Relaxed structures: Si3N4

The crystal structure of Si3N4 was changed from P63/m to P63, Fd-3m or I-43d. The composition was held, and the atoms and the lattice relaxed within each structure's symmetry.

Si3N4 (I-43d), relaxed in MS2 (VASP):
{"group": "I-43d", "cell": {"a": 6.439}, "sites": [["N", "16c", 0.031, 0.469, 0.531], ["Si", "12a", 0, 0.25, 0.375]]}
